Crystal record: ZrFe4Si2 (P42/mnm)

The starting structure is Materials Project mp-19792.

Method
VASP relaxed the atoms and the lattice in PBE, with PBE PAW potentials (Si, Fe_pv, Zr_sv), a 520 eV cutoff, Gaussian smearing of 0.1 eV and 4×4×7 k-points along the computed cell's own vectors. The spins are collinear and spin–orbit coupling is left out, so no moment has an orbital part. An atom's moment is the part within a sphere round it, so the atoms' moments needn't add up to the cell's. In a test, such moments on V to Ni lay typically 0.2 to 0.4 μB from measured ordered moments. In a test, a search of spin orders like the one below ended with antiparallel spins for three in four known antiferromagnets, and with parallel ones for seven in eight ferromagnets.

Computing times, on virtual CPUs of a shared server
Method | k-points | Work | Runs | Total CPU time
PBE (VASP) | 4×4×7 | 1 cell of 14 atoms, relaxed | 6 | 6.2 h
A total includes any relaxation, mostly from another method's geometry, and further runs for band edges, spin states, other properties or references, whose cells and meshes can differ.

The PBE formation energy is against the pure elements, each relaxed by the same method, and has no fitted corrections. In a test on known compounds, such values lay typically 0.05 eV per atom from measured enthalpies, and over 0.18 in one case of ten. It doesn't show whether the crystal is stable against other compounds.

Results
Property | Method and value
Net spin moment of the 14-atom cell | PBE gives 7.28 μB
Formation energy | PBE gives −0.509 eV/atom
Volume | PBE gives 12.68 Å³ per atom

In PBE the state given has parallel spins, and no gap or one of under 0.1 eV. Its spins started with sizes of 3 μB on Fe. The crystal was first relaxed from a start with parallel spins, and two other patterns of signs were then tried at that geometry. The first state is the one given. The nearest other had antiparallel spins that cancel, and lay 25 meV per atom of Fe above it. An order that wasn't tried may lie lower. The relaxation kept the symmetry of the atoms and their starting spins. Any distortions of under 0.02 Å were then averaged out.

Structure
The crystal is tetragonal, P42/mnm (No. 136), with a = 6.905 Å, c = 3.725 Å. These and the sites are of the conventional cell, and the computed one has 14 atoms.

Element | Site | Position | Spin moment in PBE (μB)
Si | 4g | 0.2175, 0.7825, 0 | −0.04
Fe | 8i | 0.0883, 0.3532, 0 | 1.00
Zr | 2b | 0, 0, 1/2 | −0.12

Experiment
The measured lattice constant a is 6.9916 Å (Ajeesh et al., 2020), while PBE gives 6.905 Å. The measured lattice constant c is 3.7551 Å (Ajeesh et al., 2020), while PBE gives 3.725 Å.